Relaxed structures from a DFT study of interstitial Mn in AlN (P63mc)

They can include metastable forms and reference structures, such as a clean host or a free molecule. Learned potentials proposed many of the starting structures, and made any amorphous part.

A periodic cell (Al32MnN32, charge -1, atomic moments summing to 1.9 μB), relaxed in r2SCAN:
65
Lattice="7.7677 2.6908 -4.9791 -1.5535 8.0724 -4.9791 7.7677 2.6908 4.9791" pbc="T T T"
Mn 6.224 10.758 -8.699
N 4.511 9.793 -8.096
N 7.925 9.776 -8.1
Al 6.214 8.987 -7.395
N 4.672 6.276 -5.563
N 7.773 6.334 -5.62
N 9.336 8.961 -5.556
N 10.83 11.628 -5.619
N 3.092 8.955 -5.542
N 6.207 8.961 -5.515
Al 4.666 4.482 -4.955
Al 7.761 4.576 -5.036
Al 3.124 7.161 -4.971
Al 6.218 7.172 -4.967
Al 9.325 7.177 -4.976
Al 4.648 9.869 -4.975
Al 7.771 9.865 -4.982
Al 10.876 9.863 -4.975
Al 12.347 12.518 -5.036
N 1.595 4.458 -3.082
N 4.668 4.481 -3.054
N 10.863 4.488 -3.065
N 7.756 4.652 -3.117
N 3.152 7.154 -3.082
N 6.216 7.202 -3.077
N 9.327 7.19 -3.084
N 12.405 7.189 -3.073
N 4.642 9.874 -3.08
N 7.767 9.867 -3.082
N 10.866 9.855 -3.084
N 13.973 9.876 -3.065
Al 3.131 3.562 -2.479
Al 1.611 6.246 -2.479
Al 4.695 6.272 -2.48
Al 7.769 6.328 -2.47
Al 10.865 6.275 -2.483
Al 3.086 8.95 -2.522
Al 6.202 8.982 -2.503
Al 9.331 8.964 -2.519
Al 12.426 8.98 -2.483
Al 10.833 11.635 -2.47
Al 6.23 3.579 -2.416
Al 9.306 3.58 -2.416
N 1.571 0.909 -0.622
N 3.108 3.583 -0.58
N 4.666 6.281 -0.58
N 7.772 6.299 -0.563
N 10.883 6.271 -0.584
N 13.952 6.296 -0.625
N 6.213 8.949 -0.623
N 9.376 8.938 -0.638
N 6.192 3.601 -0.534
N 9.325 3.599 -0.535
Al 7.853 9.817 -0.057
Al 3.091 1.789 0.022
Al 4.641 4.496 0.019
Al 7.759 4.495 0.004
Al 10.88 4.484 0.012
Al 6.211 7.192 0.022
Al 9.342 7.168 0.008
N 7.752 4.498 1.899
N 10.853 4.471 1.902
Al 6.193 3.6 2.473
Al 9.305 3.592 2.476
Al 7.774 6.308 2.456
